Tetragonal HgWO4 from first principles

HgWO4 was built from BaWO4 (C2/c) by replacing Ba by Ca, then replacing Ca by Hg.

Method
The geometry is from HSE06 (our DFT code, 420 eV cutoff) under symmetry constraints. Values from r2SCAN (our DFT code) and the machine-learned potential PET-OMat-S follow a separate relaxation.

Computing times, on virtual CPUs of a shared Intel Xeon server
Method | k-points | One run
HSE06 (our DFT code) | 5×5×5 | 2.1 min on 2 CPUs
r2SCAN (our DFT code) | 7×7×7 | 2.1 min on 1 CPU
r2SCAN+rVV10 (our DFT code) | 7×7×7 | 70 s on 1 CPU
ωB97X (VASP) | 3×3×3 | not given
PET-OMat-S | n/a | under 1 s on 1 CPU
One run is the wall time to compute the 12-atom cell from scratch, at fixed geometry with those k-points, plus any analysis of its bands, orbitals and charges, which differs between methods. Semilocal runs correct the energies, forces and stresses of HSE06 (our DFT code) and ωB97X (VASP) for a coarse k-mesh, and a single run's time leaves them out.

A machine-learned potential finds that this structure, once disturbed, distorts and gains at least 40 meV per atom. Spin-orbit coupling is left out of the properties listed below, though the crystal holds Hg and W.

Structure
{"space_group": "I41/a (No. 88, origin choice 1)", "abc_angstrom": [5.303, 5.303, 11.243], "angles": [90, 90, 90], "sites": [["O", "16f", 0.2624, 0.3523, 0.088], ["Hg", "4a", 0, 0, 0], ["W", "4b", 0, 0, 0.5]]}

Hg has 8 O at 2.42 to 2.53 Å; W has 4 O at 1.78 Å.

Properties
Band gap (eV): HSE06 gives 3.51, r2SCAN gives 2.44
Formation energy (eV/atom): HSE06 gives −1.469, r2SCAN gives −1.654
Volume per atom (Å³): HSE06 gives 13.17, r2SCAN gives 13.06, PET-OMat-S gives 13.78
Harmonic-mean electron mass (m_e): r2SCAN gives 0.577
Harmonic-mean hole mass (m_e): r2SCAN gives 2.21
Highest TO phonon at Γ (cm⁻¹): HSE06 gives 929, r2SCAN gives 900, PET-OMat-S gives 828

In HSE06 the gap is indirect. ωB97X typically makes a semiconductor's gap 4.2 eV too wide. The hybrid ωB97X in the program VASP disagrees on the band gap, giving 8.56 eV.

Stability
At 0 K, HSE06 finds no imaginary vibration at the zone centre, though PBEsol in our DFT code finds almost no stiffness against one strain.